Relaxed structures: Sc3InN4

The amount of Zr in Sc3InN4 was varied, by putting it in place of one Sc atom (site 1 of 3) in cells of 32 and 16 atoms. In each cell the atoms and the lattice relaxed.

Sc3InN4 (C2/m), relaxed in PBEsol (VASP):
{"group": "C2/m", "cell": {"a": 20.949, "b": 3.2, "c": 5.539, "beta": 95.39}, "sites": [["In", "4i", 0.0647, 0.5, 0.1883], ["N", "2a", 0, 0, 0], ["N", "2d", 0, 0.5, 0.5], ["N", "4i", 0.1266, 0.5, 0.863], ["N", "4i", 0.1291, 0, 0.3835], ["N", "4i", 0.2489, 0.5, 0.246], ["Sc", "4i", 0.0626, 0, 0.6874], ["Sc", "4i", 0.188, 0.5, 0.5625], ["Sc", "4i", 0.1884, 0, 0.0617]]}

Zr substituting for Sc (site 1 of 3) in Sc3InN4 (C2/m), 8.33% Zr, relaxed in PBEsol (VASP):
32
Lattice="-0.5018 3.1995 5.5204 0.5023 3.1996 -5.5204 -10.4976 -1.6005 0.0262" pbc="T T T"
Sc -0.985 3.2 -3.785
N -7.483 1.605 -3.387
Sc -3.656 1.59 -3.102
Zr -6.311 3.199 -2.391
N -2.501 3.199 -2.106
Sc -9.037 1.59 -1.704
N -5.122 1.611 -1.361
N -5.122 4.787 -1.361
In -1.268 1.6 -1.038
In -1.263 4.799 -1.039
N -7.775 0 -0.727
N -7.762 3.2 -0.734
Sc -3.918 -0.001 -0.323
Sc -3.909 3.2 -0.311
N -10.495 1.605 0.022
N -10.495 4.792 0.02
Sc -6.569 1.6 0.356
Sc -6.569 4.798 0.356
N -2.724 1.597 0.755
N -2.726 4.801 0.755
In -9.262 -0.001 1.043
In -9.249 3.199 1.063
N -5.396 0 1.392
N -5.383 3.2 1.381
Sc -1.476 3.199 1.734
N -7.984 1.592 2.133
Sc -4.158 1.609 2.419
N -10.742 0.001 2.781
N -10.742 3.197 2.787
Sc -6.821 3.199 3.127
N -3.011 3.2 3.418
Sc -9.538 1.608 3.818

Zr substituting for Sc (site 1 of 3) in Sc3InN4 (C2/m), 16.7% Zr, relaxed in PBEsol (VASP):
16
Lattice="0 3.2031 0 -0.5014 0 5.5241 10.5186 -1.6016 -0.0232" pbc="T T T"
Sc 3.941 0 0.334
N 7.797 0 0.73
In 1.224 1.602 1.017
N 5.121 1.602 1.372
Sc 9.023 1.602 1.71
N 2.514 0 2.11
Sc 6.363 0 2.398
N -0.236 1.602 2.759
Zr 3.699 1.602 3.108
N 7.515 1.602 3.394
Sc 0.952 0 3.792
N 4.885 0 4.137
In 8.743 0 4.458
N 2.232 1.602 4.775
Sc 6.093 1.602 5.189
N -0.498 0 5.512
